Relaxed structures: AlNbO4

In AlNbO4, every Al atom was replaced by Sc, V, La or Lu. Each began in the structure of AlNbO4, and the atoms and the lattice relaxed within its symmetry.

VNbO4 (P21), spin-polarized, relaxed in PBEsol:
{"group": "P2_1", "cell": {"a": 4.909, "b": 4.97, "c": 5.022, "beta": 101.62}, "sites": [["Nb", "2a", 0.2817, 0.0524, 0.9508], ["O", "2a", 0.066, 0.332, 0.0934], ["O", "2a", 0.0703, 0.1591, 0.5909], ["O", "2a", 0.4393, 0.7584, 0.2371], ["O", "2a", 0.4427, 0.7422, 0.7374], ["V", "2a", 0.2752, 0.4559, 0.4536]]}

LaNbO4 (Pmc21), relaxed in PBEsol:
{"group": "Pmc2_1", "cell": {"a": 5.434, "b": 5.518, "c": 5.428}, "sites": [["La", "2b", 0.5, 0.2335, 0.5006], ["Nb", "2a", 0, 0.3259, 0.0842], ["O", "4c", 0.2212, 0.4588, 0.8029], ["O", "4c", 0.2452, 0.0965, 0.1547]]}

ScNbO4 (P21), held on the lattice of AlNbO4, relaxed in PBEsol:
{"group": "P2_1", "cell": {"a": 4.89, "b": 4.722, "c": 5.119, "beta": 97.28}, "sites": [["Nb", "2a", 0.2771, 0.0568, 0.9623], ["O", "2a", 0.0233, 0.2627, 0.1307], ["O", "2a", 0.0668, 0.1957, 0.6426], ["O", "2a", 0.4378, 0.7592, 0.2135], ["O", "2a", 0.4627, 0.7532, 0.7397], ["Sc", "2a", 0.2724, 0.4723, 0.466]]}
